Relaxed structures: AlNbO4

One point defect at a time was put into AlNbO4: O vacancy (next to 1 Al and 2 Nb); Nb-on-Al antisite; O interstitial. The perfect cell has 48 atoms. Its lattice was held, and the atoms relaxed.

AlNbO4 (Pbcn), relaxed in PBEsol:
{"group": "Pbcn", "cell": {"a": 4.472, "b": 11.292, "c": 4.762}, "sites": [["Al", "4c", 0, 0.4339, 0.75], ["Nb", "4c", 0, 0.1677, 0.75], ["O", "8d", 0.2272, 0.3126, 0.5803], ["O", "8d", 0.2331, 0.4424, 0.0777]]}

A neutral O vacancy (next to 1 Al and 2 Nb) in AlNbO4 (Pbcn), 48-atom cell, relaxed in r2SCAN:
47
Lattice="-4.4782 0 -4.7593 4.4782 0 -4.7593 0 -11.2988 0" pbc="T T T"
Nb -0.005 -9.415 -8.336
Al -0.008 -6.392 -8.343
O -1.187 -10.654 -7.504
O -1.018 -7.759 -7.534
O -1.019 -5.001 -7.521
O -1.189 -2.144 -7.544
O 1.222 -9.175 -6.764
O 1.042 -6.295 -6.789
O 1.2 -0.631 -6.768
O 1.036 -3.551 -6.742
Nb -2.239 -7.546 -5.956
Nb 2.236 -7.524 -5.951
Al 0.007 -4.906 -5.957
Nb 0.007 -1.898 -5.969
Al -2.225 -10.567 -5.949
Al 2.222 -10.537 -5.945
O -1.226 -9.188 -5.141
O 3.248 -9.178 -5.142
O -1.047 -6.299 -5.135
O 3.425 -6.244 -5.136
O -1.02 -3.544 -5.145
O -1.194 -0.664 -5.11
O 3.261 -0.608 -5.102
O -3.281 -10.66 -4.4
O 1.188 -10.66 -4.384
O 1.012 -7.763 -4.379
O -3.472 -7.749 -4.393
O -3.462 -4.975 -4.404
O 1.037 -5.017 -4.413
O 1.263 -2.162 -4.403
O -3.272 -2.127 -4.351
Nb 0.001 -9.419 -3.564
Al -0.008 -6.402 -3.575
Nb -2.249 -3.757 -3.583
Al 2.247 -0.779 -3.572
Al -2.245 -0.747 -3.563
Nb 2.169 -3.802 -3.483
O -1.011 -7.758 -2.756
O -1.028 -4.993 -2.75
O -1.195 -10.657 -2.736
O -1.225 -2.118 -2.714
O 1.23 -9.195 -1.997
O 1.054 -6.278 -2.024
O 1.026 -3.508 -1.967
O 1.249 -0.675 -2.024
Al 0.016 -4.896 -1.213
Nb -0.032 -1.825 -1.176

A neutral O vacancy (next to 1 Al and 2 Nb) in AlNbO4 (Pbcn), 48-atom cell, relaxed in PBEsol:
47
Lattice="-4.4725 0 -4.7622 4.4725 0 -4.7622 0 -11.2924 0" pbc="T T T"
Nb -0.003 -9.393 -8.368
Al -0.022 -6.387 -8.338
O -1.167 -10.646 -7.518
O -1.017 -7.763 -7.53
O -1.032 -4.988 -7.514
O -1.224 -2.159 -7.533
O 1.223 -9.166 -6.772
O 1.037 -6.284 -6.789
O 1.199 -0.64 -6.781
O 1.039 -3.531 -6.745
Al 2.219 -10.536 -5.961
Nb 2.216 -7.544 -5.975
Al 0.023 -4.894 -5.952
Nb 0.026 -1.905 -5.953
Al -2.18 -10.541 -5.946
Nb -2.213 -7.555 -5.947
O 3.256 -9.181 -5.152
O -1.03 -3.539 -5.152
O -1.207 -9.162 -5.142
O -1.043 -6.285 -5.138
O 3.405 -6.265 -5.129
O -1.187 -0.656 -5.117
O 3.272 -0.626 -5.12
O 1.198 -10.655 -4.39
O -3.268 -10.642 -4.409
O 1.018 -7.766 -4.389
O -3.462 -7.745 -4.391
O -3.498 -4.964 -4.404
O 1.041 -4.982 -4.396
O 1.252 -2.163 -4.392
O -3.285 -2.133 -4.38
Al -0.002 -6.399 -3.585
Nb -2.262 -3.747 -3.602
Al 2.271 -0.768 -3.587
Al -2.251 -0.745 -3.583
Nb 0.023 -9.405 -3.55
Nb 2.137 -3.779 -3.4
O -1.005 -7.766 -2.762
O -1.183 -10.657 -2.745
O -1.049 -5 -2.749
O -1.217 -2.125 -2.727
O 1.238 -9.186 -1.999
O 1.063 -6.293 -2.037
O 1.258 -0.626 -2.022
O 0.924 -3.52 -1.896
Nb 0.002 -1.781 -1.251
Al 0.006 -4.994 -1.223

A neutral Nb-on-Al antisite in AlNbO4 (Pbcn), 48-atom cell, relaxed in r2SCAN:
48
Lattice="-4.4782 0 -4.7593 4.4782 0 -4.7593 0 -11.2988 0" pbc="T T T"
Nb 0 -9.49 -8.329
Al 0 -6.441 -8.329
O -1.223 -10.684 -7.492
O -1.064 -7.77 -7.516
O -1.044 -5.01 -7.494
O -1.238 -2.16 -7.508
O 1.074 -8.995 -6.814
O 1.035 -6.242 -6.792
O 1.029 -3.533 -6.761
O 1.148 -0.684 -6.824
Al 0.03 -4.92 -5.964
Al -2.239 -10.561 -5.949
Nb 2.239 -10.405 -5.949
Nb -2.239 -7.509 -5.949
Nb 2.239 -7.544 -5.949
Nb -0.011 -1.936 -5.905
O -1.201 -9.213 -5.142
O 3.405 -8.995 -5.084
O -1.032 -6.292 -5.119
O 3.443 -6.242 -5.106
O -0.998 -3.555 -5.149
O 3.45 -3.533 -5.137
O -1.195 -0.657 -5.136
O 3.33 -0.684 -5.074
O -3.255 -10.684 -4.406
O -3.414 -7.77 -4.382
O 1.011 -7.752 -4.36
O -3.434 -5.01 -4.405
O 1.039 -5.002 -4.393
O -3.24 -2.16 -4.39
O 1.226 -2.109 -4.366
O 1.189 -10.682 -4.338
Nb 0 -9.287 -3.569
Al 0 -6.338 -3.569
Nb -2.27 -3.792 -3.57
Nb 2.27 -3.792 -3.569
Al -2.26 -0.808 -3.611
Al 2.26 -0.808 -3.528
O -1.189 -10.682 -2.801
O -1.011 -7.752 -2.779
O -1.226 -2.109 -2.773
O -1.039 -5.002 -2.746
O 1.201 -9.213 -1.997
O 1.032 -6.292 -2.02
O 0.998 -3.555 -1.99
O 1.195 -0.657 -2.003
Al -0.03 -4.92 -1.175
Nb 0.011 -1.936 -1.234

A neutral Nb-on-Al antisite in AlNbO4 (Pbcn), 48-atom cell, relaxed in PBEsol:
48
Lattice="-4.4725 0 -4.7622 4.4725 0 -4.7622 0 -11.2924 0" pbc="T T T"
Nb 0 -9.473 -8.334
Al 0 -6.436 -8.334
O -1.216 -10.673 -7.497
O -1.06 -7.777 -7.519
O -1.044 -5.006 -7.502
O -1.23 -2.163 -7.509
O 1.081 -8.994 -6.807
O 1.042 -6.242 -6.794
O 1.029 -3.525 -6.767
O 1.15 -0.683 -6.818
Al -2.236 -10.554 -5.953
Nb 2.236 -10.415 -5.953
Nb -2.236 -7.517 -5.953
Nb 2.236 -7.538 -5.953
Al 0.026 -4.915 -5.967
Nb -0.012 -1.942 -5.906
O -1.198 -9.2 -5.143
O 3.391 -8.994 -5.099
O -1.034 -6.294 -5.126
O 3.431 -6.242 -5.112
O -1.003 -3.547 -5.149
O 3.443 -3.525 -5.139
O -1.191 -0.657 -5.14
O 3.322 -0.683 -5.088
O -3.257 -10.673 -4.408
O -3.413 -7.777 -4.386
O 1.016 -7.747 -4.366
O -3.428 -5.006 -4.404
O 1.04 -4.993 -4.394
O -3.243 -2.163 -4.396
O 1.225 -2.115 -4.369
O 1.188 -10.677 -4.338
Nb 0 -9.281 -3.572
Al 0 -6.336 -3.572
Nb -2.266 -3.78 -3.569
Nb 2.266 -3.78 -3.575
Al -2.26 -0.805 -3.613
Al 2.26 -0.805 -3.53
O -1.188 -10.677 -2.805
O -1.016 -7.747 -2.777
O -1.225 -2.115 -2.775
O -1.04 -4.993 -2.749
O 1.198 -9.2 -2.001
O 1.034 -6.294 -2.017
O 1.003 -3.547 -1.994
O 1.191 -0.657 -2.003
Al -0.026 -4.915 -1.176
Nb 0.012 -1.942 -1.238

A neutral O interstitial in AlNbO4 (Pbcn), 48-atom cell, relaxed in r2SCAN:
49
Lattice="-4.4782 0 -4.7593 4.4782 0 -4.7593 0 -11.2988 0" pbc="T T T"
Al 0.036 -6.405 -8.315
Nb -0.009 -9.402 -8.242
O -1.231 -10.653 -7.492
O -1.02 -7.755 -7.52
O -1.241 -2.117 -7.537
O -1.012 -4.996 -7.421
O 1.083 -6.375 -6.788
O 1.187 -9.209 -6.725
O 1.012 -3.57 -6.727
O 1.1 -0.65 -6.729
Al 2.194 -10.567 -5.915
Al -2.271 -10.538 -5.929
Nb -2.238 -7.537 -5.907
Al 0.171 -5.063 -5.94
Nb 2.289 -7.58 -5.843
Nb -0.038 -1.875 -5.846
O -1.778 -3.176 -5.332
O -1.236 -9.184 -5.125
O 3.224 -9.198 -5.139
O -1 -6.332 -5.1
O 3.459 -6.31 -5.084
O 3.4 -3.555 -5.125
O -1.239 -0.597 -5.095
O 3.213 -0.627 -5.142
O -0.564 -3.762 -4.862
O -3.322 -10.616 -4.381
O 1.167 -10.642 -4.359
O -3.46 -7.778 -4.362
O -3.454 -4.99 -4.365
O 1.212 -2.063 -4.36
O 1.016 -7.792 -4.343
O 1.156 -5.109 -4.343
O -3.494 -1.988 -4.317
Al -2.339 -0.725 -3.554
Nb -0.044 -9.433 -3.518
Al 0.009 -6.423 -3.515
Nb 2.284 -3.767 -3.498
Al 2.228 -0.739 -3.549
Nb -2.238 -3.775 -3.432
O -1.352 -2.11 -2.823
O -1.264 -10.67 -2.725
O -1.009 -7.792 -2.727
O -1.081 -5.092 -2.678
O 0.862 -3.505 -2.062
O 1.211 -9.181 -1.975
O 1.046 -6.292 -1.965
O 1.168 -0.645 -1.996
Al -0.013 -4.897 -1.154
Nb -0.021 -1.868 -1.137

A neutral O interstitial in AlNbO4 (Pbcn), 48-atom cell, relaxed in PBEsol:
49
Lattice="-4.4725 0 -4.7622 4.4725 0 -4.7622 0 -11.2924 0" pbc="T T T"
Nb -0.008 -9.388 -8.252
Al 0.032 -6.399 -8.325
O -1.223 -10.642 -7.498
O -1.025 -7.754 -7.524
O -1.23 -2.121 -7.534
O -1.015 -4.986 -7.431
O 1.086 -6.381 -6.797
O 1.184 -9.196 -6.729
O 1.009 -3.56 -6.729
O 1.097 -0.656 -6.728
Al 0.169 -5.065 -5.951
Al 2.188 -10.563 -5.918
Al -2.264 -10.533 -5.932
Nb -2.239 -7.542 -5.919
Nb -0.04 -1.887 -5.85
Nb 2.282 -7.585 -5.848
O -1.775 -3.157 -5.33
O -1.23 -9.173 -5.123
O 3.224 -9.192 -5.137
O -1.004 -6.337 -5.108
O 3.448 -6.309 -5.091
O 3.395 -3.544 -5.129
O -1.229 -0.597 -5.097
O 3.214 -0.632 -5.145
O -0.567 -3.766 -4.859
O -3.32 -10.607 -4.382
O 1.165 -10.633 -4.356
O -3.457 -7.78 -4.369
O -3.445 -4.979 -4.368
O 1.214 -2.072 -4.359
O 1.015 -7.792 -4.346
O 1.153 -5.101 -4.346
O -3.487 -2.001 -4.314
Al -2.334 -0.725 -3.554
Nb -0.046 -9.42 -3.523
Al 0.001 -6.418 -3.517
Nb 2.276 -3.755 -3.507
Al 2.229 -0.739 -3.548
Nb -2.239 -3.76 -3.439
O -1.337 -2.11 -2.815
O -1.259 -10.658 -2.727
O -1.012 -7.793 -2.723
O -1.088 -5.083 -2.682
O 0.869 -3.499 -2.065
O 1.21 -9.17 -1.977
O 1.044 -6.29 -1.965
O 1.167 -0.651 -1.992
Al -0.015 -4.893 -1.158
Nb -0.022 -1.875 -1.14
